Hexagonal GaB5N4P2 from first principles

GaB5N4P2 was derived from AlB5N4P2 (P-6m2; itself made from BN by substitution) by replacing Al by Ga.

The geometry is from r2SCAN+rVV10 (our DFT code, 500 eV cutoff) under symmetry constraints. Single-point runs followed with G0W0@HSE06 (VASP).

Computing times, on virtual CPUs of a shared AMD EPYC server
Method | k-points | One run
r2SCAN+rVV10 (our DFT code) | 12×12×2 | 42 s on 1 CPU
r2SCAN+rVV10 (VASP) | 12×12×2 | not given
MS-B86bl (VASP) | 12×12×2 | not given
HSE06 (VASP) | 12×12×2 | not given
DD-r2SCANH (VASP) | 7×7×1 | not given
G0W0@HSE06 (VASP) | 6×6×1 | not given
evGW0@r2SCAN (VASP) | 6×6×1 | not given
RPA@r2SCAN (VASP) | n/a | not given
One run is the wall time to compute the 12-atom cell from scratch, at fixed geometry with those k-points, plus any analysis of its bands, orbitals and charges, which differs between methods. HSE06 (VASP) takes its exact exchange from every second k-point along each axis. One run of DD-r2SCANH (VASP) leaves out the run for its permittivity. The RPA's time for a cell covers about twenty starts of its program, on the primitive cell and several k-meshes, which count as one run.

A machine-learned potential finds that this structure, once disturbed, distorts and gains at least 479 meV per atom. The G0W0@HSE06 gap is rough, as its basis and k-mesh aren't fully converged. The formation energy's elemental references include orthorhombic P.

The crystal is hexagonal (P-6m2). Its primitive cell in JSON:
{"lattice_angstrom": [[2.8939, 0.0, 0.0], [-1.447, 2.5062, 0.0], [0.0, 0.0, 20.5758]], "species": ["B", "B", "B", "B", "B", "N", "N", "N", "N", "Ga", "P", "P"], "fractional": [[0.6667, 0.3333, 0.8424], [0.6667, 0.3333, 0.1576], [0.0, 0.0, 0.344], [0.6667, 0.3333, 0.5], [0.0, 0.0, 0.656], [0.0, 0.0, 0.8425], [0.3333, 0.6667, 0.0], [0.0, 0.0, 0.1575], [0.0, 0.0, 0.5], [0.0, 0.0, 0.0], [0.3333, 0.6667, 0.3241], [0.3333, 0.6667, 0.6759]]}

At 0 K, rVV10 in our DFT code finds it unstable, with imaginary vibration at the zone centre (down to 211i cm⁻¹). In r2SCAN+rVV10 it is unstable against its elements. The RPA's numerical error is about 5 meV per atom in a crystal with a clear gap and 15 in one without, or at times three times that, so it doesn't resolve smaller differences. In RPA@r2SCAN (VASP), at the r2SCAN+rVV10 geometry, this crystal's formation energy from the elements is 0.127 eV/atom.

Property | r2SCAN+rVV10 | G0W0@HSE06
Band gap (eV) | 0.54 | 1.57
Formation energy (eV/atom) | 0.075 | n/a
Volume per atom (Å³) | 12.44 | n/a
Harmonic-mean hole mass (m_e) | 0.53 | n/a

In r2SCAN+rVV10 the gap is indirect; the conduction edge is mainly B p. The self-consistent evGW0@r2SCAN in the program VASP gives a band gap of 1.49 eV. The tight-binding model GFN1-xTB disagrees on the band gap, giving 0.00 eV.